Relaxed structures: Mo3InTe3

In Mo3InTe3, every Te atom was replaced by S or Se. Each began in the structure of Mo3InTe3, and the atoms and the lattice relaxed within its symmetry.

Mo3InTe3 (P63/m), relaxed in LDA:
{"group": "P6_3/m", "cell": {"a": 9.215, "c": 4.534}, "sites": [["In", "2d", "1/3", "2/3", 0.75], ["Mo", "6h", 0.0307, 0.1774, 0.75], ["Te", "6h", 0.0668, 0.3776, 0.25]]}

Mo3InSe3 (P63/m), relaxed in LDA:
{"group": "P6_3/m", "cell": {"a": 8.63, "c": 4.455}, "sites": [["In", "2d", "1/3", "2/3", 0.75], ["Mo", "6h", 0.0366, 0.1916, 0.75], ["Se", "6h", 0.0747, 0.3771, 0.25]]}

Mo3InSe3 (P63/m), held on the lattice of Mo3InTe3, relaxed in LDA:
{"group": "P6_3/m", "cell": {"a": 9.215, "c": 4.534}, "sites": [["In", "2c", "1/3", "2/3", 0.25], ["Mo", "6h", 0.0349, 0.8553, 0.25], ["Se", "6h", 0.0708, 0.7168, 0.75]]}
